Magnetic moments of Sr6FeNi3O12 (R32)

The starting structure is that of Ca6FeCo3O12 (C2), with Co replaced by Ni, and Ca replaced by Sr.

VASP relaxed the atoms and the lattice in PBE+U, with PBE PAW potentials (O, Fe_pv, Ni_pv, Sr_sv), a 520 eV cutoff, Gaussian smearing of 0.05 eV, U = 5.3 eV on Fe d, U = 6.2 eV on Ni d and 4×4×4 k-points along the computed cell's own vectors. r2SCAN was run once at that geometry, with no U, from the same starting spins. The spins are collinear and spin–orbit coupling is left out, so no moment has an orbital part. An atom's moment is the part within a sphere round it, so the atoms' moments needn't add up to the cell's. In a test, such moments on V to Ni lay typically 0.2 to 0.4 μB from measured ordered moments. In a test, a search of spin orders like the one below ended with antiparallel spins for three in four known antiferromagnets, and with parallel ones for seven in eight ferromagnets.

Computing times, on virtual CPUs of a shared Intel Xeon server
Method | k-points | Work | Runs | Total CPU time
PBE+U (VASP) | 4×4×4 | 1 cell of 22 atoms, relaxed | 16 | 16 h
r2SCAN (VASP) | 4×4×4 | 1 cell of 22 atoms, fixed geometry | 1 | 94 min
A total includes any relaxation, mostly from another method's geometry, and further runs for band edges, spin states, other properties or references, whose cells and meshes can differ.

In a metal, r2SCAN tends to overstate moments. The PBE+U formation energy is against the pure elements, each relaxed by the same method but with no U on Fe or Ni. It includes the fitted corrections of Wang et al. (2021) that the Materials Project uses: −0.687 eV for each O, −2.256 eV for each Fe and −2.541 eV for each Ni. In a test on known compounds, such values lay typically 0.05 eV per atom from measured enthalpies, and over 0.18 in one case of ten. It doesn't show whether the crystal is stable against other compounds.

Property | Method and value
Net spin moment of the 22-atom cell | PBE+U gives 6.00 μB, r2SCAN gives 6.00 μB
Formation energy | PBE+U gives −2.265 eV/atom
Volume | PBE+U gives 13.26 Å³ per atom

In PBE+U the state given has antiparallel spins that don't cancel, and no gap or one of under 0.1 eV. Its spins started with sizes of 5 μB on Fe and 1 μB on Ni. The crystal was first relaxed from a start with parallel spins, and two other patterns of signs were then tried at that geometry. The lower lay 20 meV per atom of Fe or Ni below the first state, so it was relaxed in its turn and is the one given. The first had parallel spins, with a net moment of 8.00 μB for this cell. An order that wasn't tried may lie lower. The relaxation kept the symmetry of the atoms and their starting spins. Any distortions of under 0.02 Å were then averaged out. The crystal started in the space group C2 and ended in R32. That change may belong to this one state at 0 K, and need not be seen in a sample. r2SCAN reached another spin state than PBE+U did.

The crystal is trigonal (R32). Its 22-atom cell in JSON:
{"lattice_angstrom": [[4.5676, -4.8229, -0.0375], [4.5676, 4.8229, -0.0375], [-0.4702, 0.0, 6.626]], "species": ["O", "O", "O", "O", "O", "O", "O", "O", "O", "O", "O", "O", "Fe", "Ni", "Ni", "Ni", "Sr", "Sr", "Sr", "Sr", "Sr", "Sr"], "fractional": [[0.0359, 0.2162, 0.1667], [0.7162, 0.4167, 0.2859], [0.9167, 0.5359, 0.9662], [0.5272, 0.904, 0.4617], [0.404, 0.7117, 0.7772], [0.2117, 0.0272, 0.654], [0.9728, 0.7883, 0.346], [0.2883, 0.596, 0.2228], [0.096, 0.4728, 0.5383], [0.4641, 0.0833, 0.0338], [0.5833, 0.2838, 0.7141], [0.7838, 0.9641, 0.8333], [0.25, 0.75, 0.5], [0.0005, 0.5005, 0.2505], [0.4995, 0.9995, 0.7495], [0.75, 0.25, 0.0], [0.1173, 0.8827, 0.0], [0.3827, 0.25, 0.3673], [0.75, 0.6173, 0.6327], [0.6229, 0.75, 0.1271], [0.25, 0.3771, 0.8729], [0.8771, 0.1229, 0.5]]}

Spin moments in μB, in the same order of atoms:
PBE+U: 0.14 0.14 0.14 0.18 0.18 0.18 0.18 0.18 0.18 0.14 0.14 0.14 4.23 −1.18 −1.18 1.77 0.00 0.00 0.00 0.00 0.00 0.00
r2SCAN: 0.07 0.07 0.07 0.14 0.14 0.14 0.14 0.14 0.14 0.07 0.07 0.07 4.05 −0.60 −0.60 1.66 0.00 0.00 0.00 0.00 0.00 0.00